Relaxed structures: TaNbN

In TaNbN, one N atom in 8 was replaced by O or S. All runs used one cell of 24 atoms, in which the atoms and the lattice relaxed.

O substituting for N in TaNbN (P4/nmm), 1 in 8, relaxed in PBEsol (VASP):
{"group": "I4mm", "cell": {"a": 6.241, "c": 15.888}, "sites": [["N", "2a", 0, 0, 0.9402], ["N", "4b", 0, 0.5, 0.4398], ["N", "8c", 0.2478, 0.2478, 0.5591], ["Nb", "2a", 0, 0, 0.3026], ["Nb", "2a", 0, 0, 0.7984], ["Nb", "4b", 0, 0.5, 0.301], ["Nb", "8c", 0.2484, 0.2484, 0.199], ["O", "2a", 0, 0, 0.4432], ["Ta", "2a", 0, 0, 0.08], ["Ta", "2a", 0, 0, 0.5853], ["Ta", "4b", 0, 0.5, 0.0781], ["Ta", "8c", 0.2429, 0.2429, 0.92]]}

S substituting for N in TaNbN (P4/nmm), 1 in 8, relaxed in PBEsol (VASP):
{"group": "I4mm", "cell": {"a": 6.341, "c": 15.916}, "sites": [["N", "2a", 0, 0, 0.9437], ["N", "4b", 0, 0.5, 0.4369], ["N", "8c", 0.2487, 0.2487, 0.0613], ["Nb", "2a", 0, 0, 0.2924], ["Nb", "2a", 0, 0, 0.7983], ["Nb", "4b", 0, 0.5, 0.2996], ["Nb", "8c", 0.2496, 0.2496, 0.7], ["S", "2a", 0, 0, 0.4416], ["Ta", "2a", 0, 0, 0.0854], ["Ta", "2a", 0, 0, 0.592], ["Ta", "4b", 0, 0.5, 0.0751], ["Ta", "8c", 0.2322, 0.2322, 0.9195]]}
